Relaxed structures from a DFT study of Sb on Y's site in Y3Al5O12 (Ia-3d)

They can include metastable forms and reference structures, such as a clean host or a free molecule. Learned potentials proposed many of the starting structures, and made any amorphous part.

A periodic cell (Al40O96SbY23, charge +1, atomic moments summing to 0.9 μB), relaxed in r2SCAN:
160
Lattice="0 0 -12.0104 0 12.0104 0 12.0104 0 0" pbc="T T T"
Al 8.999 1.5 -12.004
Al 3.008 4.508 -12.007
Al 3.022 10.492 -12.009
O 5.384 1.78 -11.631
O 6.609 4.214 -11.638
O 0.608 7.795 -11.636
O 11.406 10.23 -11.65
O 7.785 0.364 -11.402
O 4.219 5.638 -11.395
O 10.227 6.372 -11.403
O 1.791 11.611 -11.335
O 9.634 2.614 -10.787
O 2.402 3.365 -10.799
O 8.414 8.64 -10.797
O 3.608 9.368 -10.788
Y 0.016 3.034 -10.503
Al 6.01 2.995 -10.509
Y 6.019 8.995 -10.514
Al 11.992 9.009 -10.526
O 11.714 0.562 -10.197
O 0.371 5.398 -10.222
O 6.374 6.614 -10.221
O 5.621 11.403 -10.221
O 3.293 1.171 -9.623
O 8.642 4.786 -9.616
O 2.618 7.23 -9.606
O 9.393 10.797 -9.616
O 7.228 2.39 -9.377
O 4.777 3.57 -9.38
O 10.812 8.406 -9.372
O 1.213 9.682 -9.408
Sb 1.501 11.902 -9.117
Al 4.498 0.009 -9.016
Y 7.507 0 -9.008
Al 2.982 3.012 -8.997
Al 9.014 3.002 -9.006
Al 1.496 6.004 -9.003
Y 4.506 5.998 -9.008
Al 7.51 6.003 -9.011
Y 10.508 5.998 -9.004
Al 3.015 8.978 -9.016
Al 9.014 9.006 -9.009
Al 10.515 12.003 -8.999
O 1.212 2.416 -8.639
O 10.798 3.608 -8.636
O 4.787 8.428 -8.639
O 7.229 9.616 -8.643
O 9.397 1.207 -8.402
O 2.634 4.795 -8.407
O 8.645 7.22 -8.406
O 3.299 10.822 -8.447
O 5.617 0.606 -7.8
O 6.371 5.396 -7.801
O 0.369 6.616 -7.789
O 11.722 11.396 -7.837
Y 6.008 3.008 -7.506
Al 12.008 3.001 -7.498
Y 0.002 8.974 -7.491
Al 6.014 9.014 -7.508
O 3.603 2.632 -7.228
O 8.409 3.367 -7.22
O 2.396 8.652 -7.235
O 9.63 9.387 -7.228
O 1.791 0.369 -6.589
O 10.224 5.638 -6.608
O 4.218 6.381 -6.622
O 7.786 11.642 -6.618
O 11.41 1.779 -6.375
O 0.604 4.218 -6.371
O 6.612 7.796 -6.38
O 5.38 10.231 -6.394
Al 0.022 0.011 -5.995
Al 6 0.002 -6.006
Al 3.006 1.509 -6.006
Y 9.005 1.501 -6
Y 3.002 4.508 -6.002
Al 9.011 4.502 -6.003
Al 6.004 6.007 -6.007
Al 12.009 6 -5.999
Al 3.003 7.511 -6.015
Y 9.004 7.506 -6.002
Y 2.986 10.516 -5.974
Al 9.004 10.509 -6.013
O 6.605 1.788 -5.641
O 5.397 4.22 -5.638
O 11.404 7.793 -5.632
O 0.601 10.219 -5.642
O 4.216 0.371 -5.399
O 7.792 5.635 -5.405
O 1.787 6.381 -5.407
O 10.237 11.638 -5.438
O 2.399 2.637 -4.789
O 9.617 3.369 -4.788
O 3.602 8.641 -4.795
O 8.405 9.381 -4.794
Y 0.001 3.007 -4.499
Al 6.003 3.005 -4.505
Y 6.004 9.007 -4.51
Al 12.006 9.011 -4.5
O 0.369 0.601 -4.212
O 11.644 5.399 -4.213
O 5.635 6.613 -4.221
O 6.372 11.402 -4.222
O 8.643 1.207 -3.611
O 3.37 4.794 -3.609
O 9.379 7.22 -3.607
O 2.632 10.797 -3.61
O 4.79 2.4 -3.37
O 7.222 3.603 -3.372
O 1.213 8.407 -3.37
O 10.795 9.624 -3.369
Al 1.507 0.004 -3.003
Y 4.506 0.005 -3.009
Y 10.508 -0.001 -3.009
Al 3.005 3.009 -3.008
Al 9.009 3.001 -3.001
Y 1.502 6.003 -3.004
Al 4.505 6.009 -3.005
Y 7.507 6.004 -3.005
Al 10.509 6.003 -2.999
Al 3.003 9.007 -3.004
Al 9.007 9.007 -3.004
Al 7.503 12.008 -3.005
O 10.796 2.386 -2.627
O 1.217 3.601 -2.627
O 7.219 8.406 -2.638
O 4.787 9.615 -2.637
O 2.634 1.219 -2.392
O 9.378 4.787 -2.395
O 3.37 7.223 -2.397
O 8.64 10.798 -2.394
O 6.369 0.602 -1.788
O 5.635 5.4 -1.788
O 11.644 6.61 -1.785
O 0.386 11.412 -1.777
Al 0.001 2.993 -1.497
Y 6.01 3.005 -1.502
Al 6.002 9.005 -1.507
Y 12.007 8.994 -1.506
O 8.402 2.628 -1.212
O 3.61 3.376 -1.215
O 9.615 8.636 -1.217
O 2.395 9.382 -1.213
O 10.226 0.369 -0.58
O 1.79 5.638 -0.601
O 7.795 6.37 -0.602
O 4.202 11.646 -0.602
O 0.607 1.773 -0.355
O 11.412 4.213 -0.367
O 5.399 7.791 -0.372
O 6.6 10.221 -0.368
Y 3.003 1.517 -0.035
Y 9.01 4.498 -0.001
Al 0.001 6.004 -0.001
Al 6.007 6.003 -0.001
Y 3.007 7.502 -0.014
Al 9.012 7.501 -0.003
Y 8.995 10.504 -0.013
Al 6 12.009 -0.002
Al 11.998 12.003 -0.029

A periodic cell (Al20O48SbY11, charge +2), relaxed in HSE06:
80
Lattice="6.0052 6.0052 -6.0052 6.0052 6.0052 6.0052 6.0052 -6.0052 -6.0052" pbc="T T T"
O 11.839 0.545 -10.13
Al 10.532 -0.001 -9.01
Al 9.025 2.997 -9
O 13.204 2.272 -8.634
O 9.41 1.2 -8.403
Al 11.998 2.974 -7.499
O 8.418 3.374 -7.208
O 7.783 -0.364 -6.609
O 6.609 -4.224 -6.361
O 11.414 1.768 -6.361
O 12.603 4.202 -6.379
Al 9.002 -1.499 -6.006
Y 8.999 1.499 -6.009
Al 9.024 4.493 -5.979
Y 15.006 4.505 -6.008
Al 11.996 5.994 -6.003
O 6.598 1.803 -5.635
O 10.239 -0.37 -5.44
O 13.789 6.368 -5.407
O 7.817 5.627 -5.273
O 8.409 -2.651 -4.788
O 14.422 2.629 -4.81
O 9.608 3.354 -4.774
Y 6.024 -2.948 -4.521
Al 5.992 3.033 -4.516
Y 12.021 3.002 -4.505
O 6.363 -0.612 -4.225
O 12.4 0.594 -4.224
O 11.611 5.396 -4.206
O 8.622 1.217 -3.601
O 15.415 4.804 -3.615
O 9.182 7.123 -3.552
O 4.82 2.403 -3.363
O 7.198 3.743 -3.381
O 13.238 8.406 -3.369
Al 8.991 -2.977 -2.99
Y 4.504 0 -3.005
Al 7.489 0 -3.006
Y 10.51 -0.001 -3.006
Al 3.02 3.006 -3.017
Al 8.995 2.976 -3.019
Sb 7.509 5.999 -3.004
Al 10.489 6.004 -3.005
Y 13.513 6.005 -3.005
O 4.818 -2.404 -2.648
O 10.784 2.433 -2.636
O 13.238 3.603 -2.643
O 9.188 4.88 -2.457
O 8.623 -1.215 -2.409
O 2.647 1.219 -2.395
O 5.829 5.455 -1.883
O 6.363 0.611 -1.785
O 11.611 6.613 -1.805
Y 6.02 2.945 -1.489
Al 12.02 2.999 -1.507
Y 12.021 9.006 -1.505
O 8.408 2.649 -1.223
O 3.638 3.397 -1.222
O 9.608 8.655 -1.237
O 7.818 6.381 -0.746
O 4.192 -0.359 -0.602
O 10.24 0.369 -0.569
O 11.377 4.221 -0.398
Y 2.988 1.515 -0.058
Al 9.003 1.497 -0.005
Al 6.021 6.018 0.021
Al 11.996 6.015 -0.008
Al 9.024 7.516 -0.034
Y 8.995 4.488 0.053
O 6.609 4.222 0.35
O 11.413 10.241 0.349
O 5.371 1.783 0.393
O 10.196 6.362 0.596
O 9.645 2.607 1.216
Al 6.013 3.004 1.502
O 8.652 4.784 2.388
O 4.777 3.57 2.631
Al 7.527 6.004 2.999
O 6.393 5.409 4.214
Al 6.024 5.99 5.975

A periodic cell (Al20O48SbY11, charge +1, net moment 1 μB), relaxed in HSE06:
80
Lattice="6.0052 6.0052 -6.0052 6.0052 6.0052 6.0052 6.0052 -6.0052 -6.0052" pbc="T T T"
O 11.725 0.584 -10.186
Al 10.516 -0.001 -9.011
Al 9.016 2.999 -9.006
O 13.221 2.365 -8.636
O 9.39 1.206 -8.405
Al 12.001 2.995 -7.502
O 8.412 3.367 -7.217
O 7.792 -0.366 -6.611
O 6.608 -4.217 -6.368
O 11.41 1.781 -6.369
O 12.609 4.21 -6.373
Al 9.006 -1.501 -6.008
Y 9.004 1.499 -6.01
Al 9.02 4.495 -6.001
Y 15.01 4.504 -6.007
Al 12.005 6 -6.005
O 6.604 1.793 -5.642
O 10.23 -0.368 -5.423
O 7.8 5.629 -5.37
O 13.797 6.37 -5.406
O 8.409 -2.644 -4.794
O 14.417 2.637 -4.8
O 9.612 3.362 -4.787
Y 6.018 -2.971 -4.514
Al 5.996 3.009 -4.514
Y 12.017 3.003 -4.505
O 6.369 -0.609 -4.22
O 12.384 0.602 -4.216
O 11.632 5.399 -4.212
O 8.637 1.21 -3.608
O 15.395 4.798 -3.611
O 9.296 7.179 -3.591
O 4.804 2.399 -3.366
O 7.216 3.641 -3.38
O 13.229 8.404 -3.371
Al 9.002 -2.984 -2.997
Y 4.504 0 -3.006
Al 7.5 -0.001 -3.006
Y 10.511 -0.001 -3.006
Al 3.011 3.005 -3.01
Al 9.003 2.983 -3.014
Sb 7.509 6.002 -3.006
Al 10.506 6.005 -3.006
Y 13.513 6.004 -3.005
O 4.804 -2.401 -2.645
O 10.791 2.417 -2.638
O 13.23 3.604 -2.64
O 8.637 -1.211 -2.403
O 2.641 1.214 -2.397
O 9.297 4.829 -2.42
O 6.369 0.607 -1.791
O 5.72 5.419 -1.831
O 11.631 6.61 -1.799
Y 6.017 2.969 -1.498
Al 12.015 3.002 -1.505
Y 12.017 9.005 -1.505
O 8.408 2.642 -1.217
O 3.624 3.382 -1.219
O 9.611 8.646 -1.224
O 4.207 -0.362 -0.606
O 10.23 0.367 -0.587
O 7.801 6.379 -0.642
O 11.392 4.218 -0.382
Y 2.993 1.507 -0.035
Al 9.007 1.5 -0.003
Y 8.998 4.497 0.03
Al 6.014 6.013 0.016
Al 12.005 6.009 -0.006
Al 9.02 7.513 -0.011
O 5.387 1.786 0.376
O 6.608 4.216 0.356
O 11.41 10.228 0.358
O 10.212 6.365 0.6
O 9.629 2.622 1.213
Al 6.01 3.002 1.499
O 8.647 4.789 2.392
O 4.786 3.587 2.632
Al 7.516 6.005 2.999
O 6.379 5.402 4.209
Al 6.014 5.995 5.983

A periodic cell (Al20O48SbY11), relaxed in HSE06:
80
Lattice="6.0052 6.0052 -6.0052 6.0052 6.0052 6.0052 6.0052 -6.0052 -6.0052" pbc="T T T"
O 11.634 0.616 -10.235
Al 10.513 0.002 -9.013
O 13.236 2.447 -8.646
O 9.381 1.215 -8.411
Al 12.014 3.014 -7.508
O 8.417 3.367 -7.224
O 7.807 -0.361 -6.614
O 6.616 -4.209 -6.375
O 11.414 1.795 -6.378
O 12.62 4.22 -6.369
Al 9.019 -1.498 -6.013
Al 6.014 0.002 -6.012
Y 9.013 1.503 -6.011
Al 9.021 4.505 -6.018
Y 15.021 4.507 -6.011
O 6.615 1.792 -5.648
O 10.229 -0.361 -5.405
O 7.797 5.641 -5.443
O 13.812 6.374 -5.407
O 8.414 -2.631 -4.801
O 14.42 2.648 -4.796
O 9.621 3.375 -4.801
Y 6.018 -2.994 -4.509
Al 6.008 3 -4.513
Y 12.021 3.004 -4.505
O 6.381 -0.597 -4.218
O 12.378 0.611 -4.214
O 11.655 5.408 -4.219
O 8.655 1.213 -3.614
O 15.384 4.797 -3.609
O 9.406 7.233 -3.631
O 4.803 2.402 -3.37
O 7.232 3.58 -3.378
O 13.227 8.406 -3.374
Al 3.009 -3 -3.009
Y 4.508 0.003 -3.01
Al 7.518 0.004 -3.008
Y 10.519 0.005 -3.008
Al 3.011 3.006 -3.005
Al 9.024 2.996 -3.008
Sb 7.511 5.993 -3.014
Al 10.52 6.011 -3.008
Y 13.52 6.008 -3.006
O 4.798 -2.395 -2.642
O 10.808 2.399 -2.641
O 13.229 3.61 -2.642
O 8.658 -1.202 -2.401
O 2.645 1.214 -2.407
O 9.405 4.785 -2.392
O 6.38 0.605 -1.798
O 5.628 5.391 -1.787
O 11.655 6.612 -1.797
Y 6.018 3.004 -1.506
Al 12.018 3.008 -1.506
Y 12.021 9.011 -1.507
O 8.414 2.64 -1.216
O 3.614 3.368 -1.216
O 9.622 8.644 -1.217
O 4.225 -0.361 -0.61
O 10.226 0.368 -0.613
O 7.799 6.378 -0.565
O 11.419 4.217 -0.366
Al 6.014 0.005 -0.004
Y 3.007 1.506 -0.009
Al 9.019 1.505 -0.004
Y 9.013 4.512 -0.001
Al 6.013 6.009 0.006
Al 9.022 7.516 0.002
O 5.415 1.795 0.354
O 6.614 4.215 0.361
O 11.413 10.222 0.362
O 10.232 6.376 0.599
O 9.617 2.645 1.206
Al 6.01 3.004 1.497
O 8.648 4.797 2.396
O 4.802 3.615 2.633
Al 3.014 3.014 2.997
Al 7.513 6.009 2.997
O 6.373 5.402 4.204
Al 6.009 6.009 5.987

A periodic cell (Al20O48SbY11, charge +2), relaxed in DD-RSH-CAM:
80
Lattice="6.0052 6.0052 -6.0052 6.0052 6.0052 6.0052 6.0052 -6.0052 -6.0052" pbc="T T T"
O 11.857 0.529 -10.121
Al 10.541 -0.001 -9.009
Al 9.024 2.998 -9
O 13.196 2.291 -8.637
O 9.413 1.197 -8.419
Al 11.995 2.973 -7.501
O 8.434 3.369 -7.205
O 7.788 -0.36 -6.595
O 6.597 -4.222 -6.357
O 11.429 1.771 -6.357
O 12.587 4.199 -6.376
Al 9.003 -1.502 -6.008
Y 9.003 1.497 -6.01
Al 9.027 4.493 -5.979
Y 15.007 4.505 -6.006
Al 11.997 5.994 -6.004
O 6.582 1.807 -5.639
O 10.238 -0.369 -5.46
O 13.793 6.365 -5.42
O 7.826 5.628 -5.293
O 8.42 -2.653 -4.79
O 14.441 2.631 -4.813
O 9.594 3.35 -4.777
Y 6.024 -2.943 -4.517
Al 5.99 3.035 -4.516
Y 12.021 3.004 -4.505
O 6.363 -0.597 -4.22
O 12.396 0.58 -4.221
O 11.608 5.413 -4.203
O 8.626 1.216 -3.587
O 15.419 4.806 -3.597
O 9.162 7.114 -3.534
O 4.82 2.416 -3.36
O 7.191 3.727 -3.379
O 13.233 8.419 -3.365
Al 8.987 -2.977 -2.988
Y 4.505 -0.002 -3.006
Al 7.493 0.001 -3.005
Y 10.51 -0.001 -3.006
Al 3.019 3.005 -3.016
Al 8.992 2.975 -3.022
Sb 7.507 5.997 -3.004
Al 10.481 6.004 -3.005
Y 13.514 6.004 -3.006
O 4.817 -2.416 -2.65
O 10.785 2.453 -2.638
O 13.233 3.589 -2.646
O 9.17 4.887 -2.476
O 8.627 -1.214 -2.424
O 2.649 1.214 -2.408
O 5.847 5.472 -1.888
O 6.362 0.598 -1.791
O 11.608 6.597 -1.807
Y 6.025 2.941 -1.49
Al 12.018 3.001 -1.504
Y 12.017 9.006 -1.508
O 8.42 2.651 -1.222
O 3.62 3.389 -1.219
O 9.593 8.659 -1.235
O 7.825 6.377 -0.73
O 4.193 -0.356 -0.59
O 10.24 0.368 -0.549
O 11.396 4.219 -0.391
Y 2.985 1.511 -0.062
Al 9.004 1.5 -0.004
Al 6.025 6.022 0.023
Al 11.997 6.015 -0.006
Al 9.025 7.513 -0.037
Y 8.993 4.49 0.057
O 6.597 4.221 0.347
O 11.428 10.239 0.345
O 5.389 1.785 0.386
O 10.196 6.359 0.583
O 9.625 2.613 1.214
Al 6.012 3.003 1.499
O 8.653 4.79 2.402
O 4.777 3.549 2.631
Al 7.524 6.005 2.999
O 6.389 5.424 4.214
Al 6.028 5.987 5.977

A periodic cell (Al20O48SbY11, charge +1, net moment 1 μB), relaxed in DD-RSH-CAM:
80
Lattice="6.0052 6.0052 -6.0052 6.0052 6.0052 6.0052 6.0052 -6.0052 -6.0052" pbc="T T T"
O 11.747 0.561 -10.175
Al 10.522 -0.001 -9.011
Al 9.017 2.999 -9.007
O 13.216 2.379 -8.638
O 9.392 1.202 -8.422
Al 12.001 2.995 -7.501
O 8.427 3.363 -7.215
O 7.794 -0.364 -6.596
O 6.594 -4.216 -6.365
O 11.425 1.784 -6.365
O 12.594 4.209 -6.37
Al 9.008 -1.501 -6.009
Y 9.004 1.499 -6.012
Al 9.02 4.494 -6.001
Y 15.011 4.504 -6.005
Al 12.004 6 -6.006
O 6.589 1.795 -5.646
O 10.231 -0.366 -5.443
O 7.805 5.63 -5.384
O 13.799 6.368 -5.42
O 8.423 -2.646 -4.796
O 14.432 2.64 -4.801
O 9.596 3.358 -4.79
Y 6.021 -2.969 -4.513
Al 5.996 3.009 -4.515
Y 12.017 3.005 -4.504
O 6.367 -0.595 -4.216
O 12.38 0.588 -4.213
O 11.63 5.416 -4.209
O 8.64 1.207 -3.594
O 15.397 4.801 -3.595
O 9.275 7.169 -3.569
O 4.806 2.413 -3.364
O 7.211 3.627 -3.379
O 13.227 8.419 -3.369
Al 8.998 -2.983 -2.994
Y 4.502 0 -3.006
Al 7.501 0 -3.006
Y 10.51 -0.001 -3.006
Al 3.012 3.004 -3.01
Al 8.999 2.981 -3.017
Sb 7.51 6.001 -3.006
Al 10.5 6.004 -3.006
Y 13.513 6.004 -3.005
O 4.806 -2.415 -2.647
O 10.791 2.436 -2.64
O 13.227 3.59 -2.642
O 8.641 -1.207 -2.417
O 2.643 1.212 -2.41
O 9.276 4.839 -2.443
O 6.367 0.594 -1.794
O 5.741 5.442 -1.841
O 11.629 6.593 -1.802
Y 6.02 2.967 -1.5
Al 12.013 3.003 -1.504
Y 12.016 9.003 -1.505
O 8.423 2.645 -1.214
O 3.609 3.377 -1.216
O 9.596 8.65 -1.222
O 4.205 -0.361 -0.592
O 10.231 0.364 -0.568
O 7.805 6.378 -0.628
O 11.407 4.215 -0.378
Y 2.99 1.503 -0.038
Al 9.008 1.5 -0.002
Y 8.996 4.501 0.033
Al 6.018 6.016 0.017
Al 12.004 6.008 -0.005
Al 9.02 7.514 -0.01
O 5.402 1.789 0.372
O 6.594 4.214 0.354
O 11.425 10.225 0.354
O 10.21 6.364 0.586
O 9.614 2.626 1.21
Al 6.008 3.001 1.498
O 8.648 4.792 2.405
O 4.786 3.567 2.635
Al 7.516 6.005 2.999
O 6.375 5.415 4.206
Al 6.018 5.993 5.981

A periodic cell (Al20O48SbY11), relaxed in DD-RSH-CAM:
80
Lattice="6.0052 6.0052 -6.0052 6.0052 6.0052 6.0052 6.0052 -6.0052 -6.0052" pbc="T T T"
O 11.642 0.598 -10.228
Al 10.511 0.002 -9.014
O 13.233 2.462 -8.65
O 9.378 1.212 -8.426
Al 12.015 3.015 -7.509
O 8.432 3.364 -7.222
O 7.81 -0.359 -6.599
O 6.601 -4.207 -6.372
O 11.429 1.798 -6.376
O 12.605 4.218 -6.367
Al 9.019 -1.498 -6.012
Al 6.014 0.002 -6.012
Y 9.012 1.504 -6.011
Al 9.019 4.506 -6.02
Y 15.021 4.505 -6.011
O 6.601 1.794 -5.651
O 7.8 5.645 -5.456
O 10.227 -0.357 -5.421
O 13.815 6.371 -5.423
O 8.428 -2.634 -4.803
O 14.435 2.65 -4.797
O 9.606 3.374 -4.804
Y 6.017 -2.994 -4.509
Al 6.009 2.999 -4.512
Y 12.021 3.004 -4.504
O 6.378 -0.582 -4.216
O 12.375 0.597 -4.212
O 11.658 5.422 -4.217
O 8.659 1.21 -3.599
O 15.38 4.799 -3.594
O 9.397 7.226 -3.612
O 4.805 2.417 -3.368
O 7.229 3.567 -3.374
O 13.224 8.421 -3.372
Al 3.009 -3 -3.01
Y 4.51 0.003 -3.011
Al 7.518 0.004 -3.008
Y 10.52 0.005 -3.008
Al 3.011 3.006 -3.005
Al 9.024 2.997 -3.009
Sb 7.508 5.99 -3.015
Al 10.523 6.011 -3.008
Y 13.519 6.008 -3.006
O 4.8 -2.41 -2.645
O 10.81 2.414 -2.644
O 13.227 3.595 -2.644
O 8.661 -1.199 -2.416
O 2.647 1.211 -2.421
O 9.396 4.792 -2.411
O 6.378 0.591 -1.8
O 5.636 5.41 -1.794
O 11.658 6.598 -1.799
Y 6.017 3.004 -1.507
Al 12.018 3.007 -1.506
Y 12.021 9.012 -1.507
O 8.428 2.643 -1.214
O 3.6 3.366 -1.213
O 9.607 8.646 -1.214
O 4.222 -0.358 -0.595
O 10.224 0.365 -0.597
O 7.803 6.374 -0.55
O 11.434 4.214 -0.364
Al 6.014 0.005 -0.004
Y 3.008 1.507 -0.009
Al 9.019 1.505 -0.004
Y 9.013 4.511 -0.001
Al 6.014 6.01 0.006
Al 9.021 7.516 0.003
O 5.43 1.798 0.352
O 6.599 4.213 0.358
O 11.428 10.219 0.36
O 10.229 6.374 0.584
O 9.602 2.647 1.204
Al 6.01 3.005 1.497
O 8.651 4.8 2.41
O 4.804 3.6 2.636
Al 3.013 3.013 2.998
Al 7.512 6.009 2.997
O 6.37 5.416 4.201
Al 6.01 6.009 5.988
